NaFeV2O7 (P2/c)

The starting structure is that of KCrV2O7 (P2/c), with Cr replaced by Fe, and K replaced by Na.

Method
VASP relaxed the atoms and the lattice in PBE+U, with PBE PAW potentials (O, Na_pv, V_pv, Fe_pv), a 520 eV cutoff, Gaussian smearing of 0.05 eV, U = 3.25 eV on V d, U = 5.3 eV on Fe d and 3×5×4 k-points along the computed cell's own vectors. r2SCAN was run once at that geometry, with no U, from the same starting spins. The spins are collinear and spin–orbit coupling is left out, so no moment has an orbital part. An atom's moment is the part within a sphere round it, so the atoms' moments needn't add up to the cell's. In a test, such moments on V to Ni lay typically 0.2 to 0.4 μB from measured ordered moments. In a test, a search of spin orders like the one below ended with antiparallel spins for three in four known antiferromagnets, and with parallel ones for seven in eight ferromagnets.

Computing times, on virtual CPUs of a shared Intel Xeon server
Method | k-points | Work | Runs | Total CPU time
PBE+U (VASP) | 3×5×4 | 1 cell of 22 atoms, relaxed | 5 | 2 h
r2SCAN (VASP) | 3×5×4 | 1 cell of 22 atoms, fixed geometry | 1 | 80 min
A total includes any relaxation, mostly from another method's geometry, and further runs for band edges, spin states, other properties or references, whose cells and meshes can differ.

The atoms moved far, or the cell changed much in shape, as it relaxed. So its bonds may not be those of the starting structure. The PBE+U formation energy is against the pure elements, each relaxed by the same method but with no U on V or Fe. It includes the fitted corrections of Wang et al. (2021) that the Materials Project uses: −0.687 eV for each O, −1.700 eV for each V and −2.256 eV for each Fe. In a test on known compounds, such values lay typically 0.05 eV per atom from measured enthalpies, and over 0.18 in one case of ten. It doesn't show whether the crystal is stable against other compounds.

Results
Property | Method and value
Net spin moment of the 22-atom cell | PBE+U gives 0.00 μB, r2SCAN gives 0.00 μB
Formation energy | PBE+U gives −2.174 eV/atom
Volume | PBE+U gives 13.00 Å³ per atom

In PBE+U the state given has antiparallel spins that cancel, and a gap at the computed k-points. Its spins started with sizes of 5 μB on Fe. The crystal was first relaxed from a start with parallel spins, and one other pattern of signs was then tried at that geometry. That lay 33 meV per atom of Fe below the first state, so it was relaxed in its turn and is the one given. The first had parallel spins, with a net moment of 10.00 μB for this cell. An order that wasn't tried may lie lower. The relaxation kept the symmetry of the atoms and their starting spins. Any distortions of under 0.02 Å were then averaged out.

Structure
The crystal is monoclinic (P2/c). Its 22-atom cell in JSON:
{"lattice_angstrom": [[8.869, 0.0, -0.7403], [0.0, 4.9919, 0.0], [-2.1036, 0.0, 6.6351]], "species": ["O", "O", "O", "O", "O", "O", "O", "O", "O", "O", "O", "O", "O", "O", "Na", "Na", "V", "V", "V", "V", "Fe", "Fe"], "fractional": [[0.7896, 0.6832, 0.9643], [0.351, 0.8698, 0.9741], [0.1098, 0.8451, 0.1417], [0.649, 0.8698, 0.5259], [0.649, 0.1302, 0.0259], [0.7896, 0.3168, 0.4643], [0.8902, 0.1549, 0.8583], [0.8902, 0.8451, 0.3583], [0.0, 0.714, 0.75], [0.0, 0.286, 0.25], [0.2104, 0.6832, 0.5357], [0.2104, 0.3168, 0.0357], [0.351, 0.1302, 0.4741], [0.1098, 0.1549, 0.6417], [0.5, 0.2388, 0.25], [0.5, 0.7612, 0.75], [0.8297, 0.9963, 0.0824], [0.1703, 0.0037, 0.9176], [0.8297, 0.0037, 0.5824], [0.1703, 0.9963, 0.4176], [0.0, 0.5, 0.5], [0.0, 0.5, 0.0]]}

Spin moments in μB, in the same order of atoms:
PBE+U: −0.07 −0.01 −0.06 0.01 −0.01 0.07 −0.06 0.06 0.00 0.00 0.07 −0.07 0.01 0.06 0.00 0.00 0.01 0.01 −0.01 −0.01 4.29 −4.29
r2SCAN: −0.09 −0.01 −0.09 0.01 −0.01 0.09 −0.09 0.09 0.00 0.00 0.09 −0.09 0.01 0.09 0.00 0.00 0.02 0.02 −0.02 −0.02 4.09 −4.09